Relaxed structures: HfTaS2Te2

One point defect at a time was put into HfTaS2Te2: Ta-on-Te antisite (next to 3 Ta); Ta interstitial. The perfect cell has 24 atoms. Its lattice was held, and the atoms relaxed.

A neutral Ta-on-Te antisite (next to 3 Ta) in HfTaS2Te2 (P3m1), 24-atom cell, relaxed in r2SCAN+D3(BJ) (VASP):
{"group": "P3m1", "cell": {"a": 7.304, "c": 12.775}, "sites": [["Hf", "1b", "1/3", "2/3", 0.5196], ["Hf", "3d", 0.3341, 0.167, 0.5163], ["S", "1c", "2/3", "1/3", 0.1002], ["S", "1c", "2/3", "1/3", 0.6231], ["S", "3d", 0.1645, 0.329, 0.6259], ["S", "3d", 0.1716, 0.3433, 0.1195], ["Ta", "1a", 0, 0, 0.8616], ["Ta", "1b", "1/3", "2/3", 0.0131], ["Ta", "3d", 0.2891, 0.1445, 0.01], ["Te", "1a", 0, 0, 0.3656], ["Te", "3d", 0.0015, 0.5008, 0.3669], ["Te", "3d", 0.0023, 0.5011, 0.8671]]}

A neutral Ta-on-Te antisite (next to 3 Ta) in HfTaS2Te2 (P3m1), 24-atom cell, relaxed in rev-vdW-DF2 (VASP):
{"group": "P3m1", "cell": {"a": 7.241, "c": 12.761}, "sites": [["Hf", "1b", "1/3", "2/3", 0.5206], ["Hf", "3d", 0.3341, 0.167, 0.517], ["S", "1c", "2/3", "1/3", 0.1023], ["S", "1c", "2/3", "1/3", 0.627], ["S", "3d", 0.1644, 0.3287, 0.6297], ["S", "3d", 0.1711, 0.3421, 0.1223], ["Ta", "1a", 0, 0, 0.8591], ["Ta", "1b", "1/3", "2/3", 0.0123], ["Ta", "3d", 0.2914, 0.1457, 0.0096], ["Te", "1a", 0, 0, 0.3621], ["Te", "3d", 0.0015, 0.5008, 0.8638], ["Te", "3d", 0.0016, 0.5008, 0.3632]]}

A neutral Ta interstitial in HfTaS2Te2 (P3m1), 24-atom cell, relaxed in r2SCAN+D3(BJ) (VASP):
25
Lattice="3.6522 -6.3259 0 -7.3045 0 0 0 0 -12.7751" pbc="T T T"
Ta -1.613 -3.044 -12.758
Te -5.427 -1.024 -11.456
Te -3.652 -4.217 -11.133
Te 0.038 -4.198 -10.858
Te -1.792 -1.031 -10.861
S 1.924 -5.215 -7.863
S -1.737 -5.245 -7.839
S -3.584 -2.045 -7.839
S 0.121 -2.039 -7.829
Hf -3.588 -6.254 -6.467
Hf 0.123 -6.255 -6.48
Hf -5.384 -3.144 -6.467
Hf -1.732 -3.109 -6.515
Te -3.543 -4.154 -4.559
Te 0.08 -4.159 -4.567
Te -1.735 -1.014 -4.567
Te -5.376 -0.996 -4.534
S 1.919 -5.217 -1.765
Ta -5.358 -0.986 -1.711
S -0.071 -2.149 -1.544
S -1.747 -5.039 -1.359
S -3.412 -2.159 -1.357
Ta 1.658 -3.43 -0.175
Ta -0.316 -0.009 -0.175
Ta 0.376 -6.106 -0.036

A neutral Ta interstitial in HfTaS2Te2 (P3m1), 24-atom cell, relaxed in rev-vdW-DF2 (VASP):
25
Lattice="3.6206 -6.2711 0 -7.2412 0 0 0 0 -12.7612" pbc="T T T"
Ta -1.564 -2.994 -12.69
Te -5.369 -1.01 -11.354
Te -3.609 -4.175 -11.072
Te 0.06 -4.159 -10.777
Te -1.762 -1.004 -10.778
S -1.73 -5.201 -7.895
S 1.906 -5.17 -7.919
S -3.559 -2.033 -7.895
S 0.115 -2.024 -7.88
Hf -3.565 -6.201 -6.485
Hf 0.119 -6.202 -6.507
Hf -5.343 -3.123 -6.485
Hf -1.722 -3.084 -6.532
Te -3.518 -4.121 -4.533
Te 0.074 -4.129 -4.546
Te -5.332 -0.988 -4.539
Te -1.729 -1.007 -4.546
S 1.896 -5.177 -1.789
Ta -5.305 -0.973 -1.771
S -0.079 -2.136 -1.595
S -1.749 -4.991 -1.317
S -3.386 -2.155 -1.318
Ta 1.642 -3.392 -0.162
Ta -0.307 -0.019 -0.163
Ta 0.37 -6.056 -0.009
